Relaxed structures: In3B3P5As

In In3B3P5As, one In atom in 9 (site 2 of 3) was replaced by Al, Ge or Cd. All runs used one cell of 36 atoms, in which the atoms and the lattice relaxed.

In3B3P5As (P3m1), relaxed in r2SCAN:
{"group": "P3m1", "cell": {"a": 3.681, "c": 19.027}, "sites": [["As", "1c", "2/3", "1/3", 0.5477], ["B", "1b", "1/3", "2/3", 0.5121], ["B", "1c", "2/3", "1/3", 0.6582], ["B", "1c", "2/3", "1/3", 0.9883], ["In", "1b", "1/3", "2/3", 0.1536], ["In", "1b", "1/3", "2/3", 0.8224], ["In", "1c", "2/3", "1/3", 0.3465], ["P", "1b", "1/3", "2/3", 0.0207], ["P", "1b", "1/3", "2/3", 0.4093], ["P", "1b", "1/3", "2/3", 0.6895], ["P", "1c", "2/3", "1/3", 0.2164], ["P", "1c", "2/3", "1/3", 0.8854]]}

In3B3P5As (P3m1), relaxed in PBEsol:
{"group": "P3m1", "cell": {"a": 3.643, "c": 18.978}, "sites": [["As", "1b", "1/3", "2/3", 0.4517], ["B", "1b", "1/3", "2/3", 0.0115], ["B", "1b", "1/3", "2/3", 0.3412], ["B", "1c", "2/3", "1/3", 0.4865], ["In", "1b", "1/3", "2/3", 0.6537], ["In", "1c", "2/3", "1/3", 0.1789], ["In", "1c", "2/3", "1/3", 0.8479], ["P", "1b", "1/3", "2/3", 0.1143], ["P", "1b", "1/3", "2/3", 0.7834], ["P", "1c", "2/3", "1/3", 0.3114], ["P", "1c", "2/3", "1/3", 0.5893], ["P", "1c", "2/3", "1/3", 0.9803]]}

In3B3P5As (P3m1), relaxed in r2SCAN+SOC:
{"group": "P3m1", "cell": {"a": 3.681, "c": 19.024}, "sites": [["As", "1b", "1/3", "2/3", 0.4523], ["B", "1b", "1/3", "2/3", 0.0117], ["B", "1b", "1/3", "2/3", 0.3418], ["B", "1c", "2/3", "1/3", 0.4879], ["In", "1b", "1/3", "2/3", 0.6536], ["In", "1c", "2/3", "1/3", 0.1776], ["In", "1c", "2/3", "1/3", 0.8464], ["P", "1b", "1/3", "2/3", 0.1146], ["P", "1b", "1/3", "2/3", 0.7836], ["P", "1c", "2/3", "1/3", 0.3104], ["P", "1c", "2/3", "1/3", 0.5908], ["P", "1c", "2/3", "1/3", 0.9793]]}

Al substituting for In (site 2 of 3) in In3B3P5As (P3m1), 1 in 9, relaxed in r2SCAN:
{"group": "P31m", "cell": {"a": 6.351, "c": 18.91}, "sites": [["Al", "1a", 0, 0, 0.1571], ["As", "3c", 0, 0.3337, 0.5468], ["B", "1a", 0, 0, 0.5116], ["B", "2b", "1/3", "2/3", 0.5106], ["B", "3c", 0, 0.3339, 0.9909], ["B", "3c", 0, 0.3341, 0.658], ["In", "1a", 0, 0, 0.8227], ["In", "2b", "1/3", "2/3", 0.1539], ["In", "2b", "1/3", "2/3", 0.8238], ["In", "3c", 0, 0.3313, 0.3439], ["P", "1a", 0, 0, 0.0279], ["P", "1a", 0, 0, 0.4086], ["P", "1a", 0, 0, 0.6893], ["P", "2b", "1/3", "2/3", 0.0216], ["P", "2b", "1/3", "2/3", 0.4069], ["P", "2b", "1/3", "2/3", 0.6899], ["P", "3c", 0, 0.3162, 0.2128], ["P", "3c", 0, 0.3317, 0.8873]]}

Al substituting for In (site 2 of 3) in In3B3P5As (P3m1), 1 in 9, relaxed in PBEsol:
{"group": "P31m", "cell": {"a": 6.288, "c": 18.861}, "sites": [["Al", "1a", 0, 0, 0.1555], ["As", "3c", 0, 0.3337, 0.5475], ["B", "1a", 0, 0, 0.513], ["B", "2b", "1/3", "2/3", 0.512], ["B", "3c", 0, 0.3336, 0.991], ["B", "3c", 0, 0.3341, 0.6587], ["In", "1a", 0, 0, 0.8213], ["In", "2b", "1/3", "2/3", 0.1529], ["In", "2b", "1/3", "2/3", 0.8225], ["In", "3c", 0, 0.3314, 0.3438], ["P", "1a", 0, 0, 0.0266], ["P", "1a", 0, 0, 0.4099], ["P", "1a", 0, 0, 0.6883], ["P", "2b", "1/3", "2/3", 0.0207], ["P", "2b", "1/3", "2/3", 0.4084], ["P", "2b", "1/3", "2/3", 0.6889], ["P", "3c", 0, 0.3159, 0.2131], ["P", "3c", 0, 0.3316, 0.8875]]}

Al substituting for In (site 2 of 3) in In3B3P5As (P3m1), 1 in 9, relaxed in r2SCAN+SOC:
{"group": "P31m", "cell": {"a": 6.35, "c": 18.899}, "sites": [["Al", "1a", 0, 0, 0.157], ["As", "3c", 0, 0.3337, 0.5469], ["B", "1a", 0, 0, 0.5117], ["B", "2b", "1/3", "2/3", 0.5107], ["B", "3c", 0, 0.334, 0.9909], ["B", "3c", 0, 0.334, 0.6581], ["In", "1a", 0, 0, 0.8228], ["In", "2b", "1/3", "2/3", 0.1539], ["In", "2b", "1/3", "2/3", 0.8239], ["In", "3c", 0, 0.3313, 0.3439], ["P", "1a", 0, 0, 0.0278], ["P", "1a", 0, 0, 0.4085], ["P", "1a", 0, 0, 0.6894], ["P", "2b", "1/3", "2/3", 0.0216], ["P", "2b", "1/3", "2/3", 0.4069], ["P", "2b", "1/3", "2/3", 0.69], ["P", "3c", 0, 0.3161, 0.2127], ["P", "3c", 0, 0.3317, 0.8872]]}

Ge substituting for In (site 2 of 3) in In3B3P5As (P3m1), 1 in 9, relaxed in r2SCAN:
{"group": "P31m", "cell": {"a": 6.337, "c": 19.014}, "sites": [["As", "3c", 0, 0.3335, 0.5477], ["B", "1a", 0, 0, 0.5129], ["B", "2b", "1/3", "2/3", 0.5119], ["B", "3c", 0, 0.3336, 0.6583], ["B", "3c", 0, 0.3381, 0.9894], ["Ge", "1a", 0, 0, 0.158], ["In", "1a", 0, 0, 0.8221], ["In", "2b", "1/3", "2/3", 0.1514], ["In", "2b", "1/3", "2/3", 0.8225], ["In", "3c", 0, 0.3316, 0.3461], ["P", "1a", 0, 0, 0.0242], ["P", "1a", 0, 0, 0.41], ["P", "1a", 0, 0, 0.6893], ["P", "2b", "1/3", "2/3", 0.0198], ["P", "2b", "1/3", "2/3", 0.4087], ["P", "2b", "1/3", "2/3", 0.6895], ["P", "3c", 0, 0.3174, 0.2138], ["P", "3c", 0, 0.3325, 0.8868]]}

Ge substituting for In (site 2 of 3) in In3B3P5As (P3m1), 1 in 9, relaxed in PBEsol:
{"group": "P31m", "cell": {"a": 6.269, "c": 19.0}, "sites": [["As", "3c", 0, 0.3335, 0.5482], ["B", "1a", 0, 0, 0.5138], ["B", "2b", "1/3", "2/3", 0.5132], ["B", "3c", 0, 0.3334, 0.6588], ["B", "3c", 0, 0.3357, 0.9895], ["Ge", "1a", 0, 0, 0.1568], ["In", "1a", 0, 0, 0.8208], ["In", "2b", "1/3", "2/3", 0.1506], ["In", "2b", "1/3", "2/3", 0.8213], ["In", "3c", 0, 0.3324, 0.3457], ["P", "1a", 0, 0, 0.0223], ["P", "1a", 0, 0, 0.4111], ["P", "1a", 0, 0, 0.6885], ["P", "2b", "1/3", "2/3", 0.019], ["P", "2b", "1/3", "2/3", 0.4104], ["P", "2b", "1/3", "2/3", 0.6887], ["P", "3c", 0, 0.3179, 0.2143], ["P", "3c", 0, 0.3323, 0.8871]]}

Ge substituting for In (site 2 of 3) in In3B3P5As (P3m1), 1 in 9, relaxed in r2SCAN+SOC:
{"group": "P31m", "cell": {"a": 6.337, "c": 19.01}, "sites": [["As", "3c", 0, 0.3335, 0.5477], ["B", "1a", 0, 0, 0.5128], ["B", "2b", "1/3", "2/3", 0.512], ["B", "3c", 0, 0.3336, 0.6583], ["B", "3c", 0, 0.3382, 0.9893], ["Ge", "1a", 0, 0, 0.1579], ["In", "1a", 0, 0, 0.8222], ["In", "2b", "1/3", "2/3", 0.1514], ["In", "2b", "1/3", "2/3", 0.8226], ["In", "3c", 0, 0.3318, 0.3461], ["P", "1a", 0, 0, 0.0241], ["P", "1a", 0, 0, 0.4098], ["P", "1a", 0, 0, 0.6894], ["P", "2b", "1/3", "2/3", 0.0198], ["P", "2b", "1/3", "2/3", 0.4087], ["P", "2b", "1/3", "2/3", 0.6895], ["P", "3c", 0, 0.3172, 0.2137], ["P", "3c", 0, 0.3326, 0.8868]]}

Cd substituting for In (site 2 of 3) in In3B3P5As (P3m1), 1 in 9, relaxed in r2SCAN:
{"group": "P31m", "cell": {"a": 6.316, "c": 19.156}, "sites": [["As", "3c", 0, 0.3331, 0.5483], ["B", "1a", 0, 0, 0.5123], ["B", "2b", "1/3", "2/3", 0.5126], ["B", "3c", 0, 0.3311, 0.9881], ["B", "3c", 0, 0.3332, 0.6581], ["Cd", "1a", 0, 0, 0.1451], ["In", "1a", 0, 0, 0.8224], ["In", "2b", "1/3", "2/3", 0.1552], ["In", "2b", "1/3", "2/3", 0.8214], ["In", "3c", 0, 0.3343, 0.3457], ["P", "1a", 0, 0, 0.0182], ["P", "1a", 0, 0, 0.4106], ["P", "1a", 0, 0, 0.6899], ["P", "2b", "1/3", "2/3", 0.0213], ["P", "2b", "1/3", "2/3", 0.4108], ["P", "2b", "1/3", "2/3", 0.6895], ["P", "3c", 0, 0.3223, 0.2177], ["P", "3c", 0, 0.3348, 0.8855]]}

Cd substituting for In (site 2 of 3) in In3B3P5As (P3m1), 1 in 9, relaxed in PBEsol:
{"group": "P31m", "cell": {"a": 6.253, "c": 19.105}, "sites": [["As", "3c", 0, 0.333, 0.5487], ["B", "1a", 0, 0, 0.5136], ["B", "2b", "1/3", "2/3", 0.5138], ["B", "3c", 0, 0.3321, 0.9884], ["B", "3c", 0, 0.3332, 0.6586], ["Cd", "1a", 0, 0, 0.1431], ["In", "1a", 0, 0, 0.8213], ["In", "2b", "1/3", "2/3", 0.1547], ["In", "2b", "1/3", "2/3", 0.82], ["In", "3c", 0, 0.3342, 0.3456], ["P", "1a", 0, 0, 0.0171], ["P", "1a", 0, 0, 0.4118], ["P", "1a", 0, 0, 0.6891], ["P", "2b", "1/3", "2/3", 0.0207], ["P", "2b", "1/3", "2/3", 0.412], ["P", "2b", "1/3", "2/3", 0.6885], ["P", "3c", 0, 0.3187, 0.2177], ["P", "3c", 0, 0.3352, 0.8859]]}

Cd substituting for In (site 2 of 3) in In3B3P5As (P3m1), 1 in 9, relaxed in r2SCAN+SOC:
{"group": "P31m", "cell": {"a": 6.315, "c": 19.151}, "sites": [["As", "3c", 0, 0.3331, 0.5483], ["B", "1a", 0, 0, 0.5123], ["B", "2b", "1/3", "2/3", 0.5126], ["B", "3c", 0, 0.3311, 0.9881], ["B", "3c", 0, 0.3332, 0.6581], ["Cd", "1a", 0, 0, 0.1452], ["In", "1a", 0, 0, 0.8224], ["In", "2b", "1/3", "2/3", 0.1552], ["In", "2b", "1/3", "2/3", 0.8214], ["In", "3c", 0, 0.3343, 0.3457], ["P", "1a", 0, 0, 0.0182], ["P", "1a", 0, 0, 0.4105], ["P", "1a", 0, 0, 0.69], ["P", "2b", "1/3", "2/3", 0.0213], ["P", "2b", "1/3", "2/3", 0.4108], ["P", "2b", "1/3", "2/3", 0.6895], ["P", "3c", 0, 0.3223, 0.2177], ["P", "3c", 0, 0.3348, 0.8855]]}
